Relaxed structures: Nb3Mo2Ru

The outermost plane of Ru on both faces of a (010) film of Nb3Mo2Ru was replaced by Co, Ag or Pt. The film has 24 atoms in its cell. They relaxed, at the in-plane lattice that an earlier step gave it.

A (010) film of Nb3Mo2Ru, about 14 Å thick ({110} on the underlying cubic axes), relaxed in PBEsol:
24
Lattice="6.3504 0 0 0 4.4919 0 0 0 24.2628" pbc="T T F"
Nb 1.585 0 6.587
Nb 4.765 0 6.587
Mo 0 2.246 6.567
Ru 3.175 2.246 6.696
Mo 0 0 8.734
Mo 3.175 0 8.773
Nb 1.581 2.246 8.753
Nb 4.77 2.246 8.753
Nb 1.582 0 11.013
Nb 4.768 0 11.013
Mo 0 2.246 11.012
Ru 3.175 2.246 11.018
Ru 3.175 0 13.245
Nb 1.582 2.246 13.25
Nb 4.768 2.246 13.25
Mo 0 0 13.25
Nb 1.581 0 15.51
Nb 4.77 0 15.51
Mo 0 2.246 15.529
Mo 3.175 2.246 15.489
Ru 3.175 0 17.566
Mo 0 0 17.696
Nb 1.585 2.246 17.676
Nb 4.765 2.246 17.676

A (010) film of Nb3Mo2Ru, about 14 Å thick ({110} on the underlying cubic axes), with Co for the outermost Ru, spin-polarized, relaxed in PBEsol:
24
Lattice="6.3504 0 0 0 4.4919 0 0 0 24.1309" pbc="T T F"
Nb 1.58 0 6.545
Nb 4.77 0 6.545
Mo 0 2.246 6.522
Co 3.175 2.246 6.763
Mo 0 0 8.673
Mo 3.175 0 8.704
Nb 1.585 2.246 8.689
Nb 4.765 2.246 8.689
Mo 0 2.246 10.945
Nb 1.581 0 10.951
Nb 4.77 0 10.951
Ru 3.175 2.246 10.952
Mo 0 0 13.186
Ru 3.175 0 13.179
Nb 1.581 2.246 13.18
Nb 4.77 2.246 13.18
Nb 1.585 0 15.442
Nb 4.765 0 15.442
Mo 3.175 2.246 15.427
Mo 0 2.246 15.458
Co 3.175 0 17.368
Mo 0 0 17.609
Nb 1.58 2.246 17.586
Nb 4.77 2.246 17.586

A (010) film of Nb3Mo2Ru, about 14 Å thick ({110} on the underlying cubic axes), with Ag for the outermost Ru, relaxed in PBEsol:
24
Lattice="6.3504 0 0 0 4.4919 0 0 0 24.1309" pbc="T T F"
Ag 3.175 2.246 6.369
Nb 1.447 0 6.514
Nb 4.904 0 6.514
Mo 0 2.246 6.52
Mo 0 0 8.685
Mo 3.175 0 8.67
Nb 1.576 2.246 8.717
Nb 4.775 2.246 8.717
Nb 1.583 0 10.947
Nb 4.767 0 10.947
Mo 0 2.246 10.946
Ru 3.175 2.246 10.958
Mo 0 0 13.185
Ru 3.175 0 13.173
Nb 1.583 2.246 13.184
Nb 4.767 2.246 13.184
Nb 1.576 0 15.413
Nb 4.775 0 15.413
Mo 0 2.246 15.446
Mo 3.175 2.246 15.461
Mo 0 0 17.611
Nb 1.447 2.246 17.617
Nb 4.904 2.246 17.617
Ag 3.175 0 17.762

A (010) film of Nb3Mo2Ru, about 14 Å thick ({110} on the underlying cubic axes), with Pt for the outermost Ru, relaxed in PBEsol:
24
Lattice="6.3504 0 0 0 4.4919 0 0 0 24.1309" pbc="T T F"
Nb 1.526 0 6.484
Nb 4.824 0 6.484
Mo 0 2.246 6.506
Pt 3.175 2.246 6.563
Mo 0 0 8.666
Mo 3.175 0 8.684
Nb 1.563 2.246 8.715
Nb 4.787 2.246 8.715
Nb 1.581 0 10.949
Nb 4.769 0 10.949
Mo 0 2.246 10.949
Ru 3.175 2.246 10.953
Mo 0 0 13.182
Ru 3.175 0 13.178
Nb 1.581 2.246 13.182
Nb 4.769 2.246 13.182
Nb 1.563 0 15.415
Nb 4.787 0 15.415
Mo 3.175 2.246 15.447
Mo 0 2.246 15.465
Mo 0 0 17.625
Pt 3.175 0 17.568
Nb 1.526 2.246 17.647
Nb 4.824 2.246 17.647
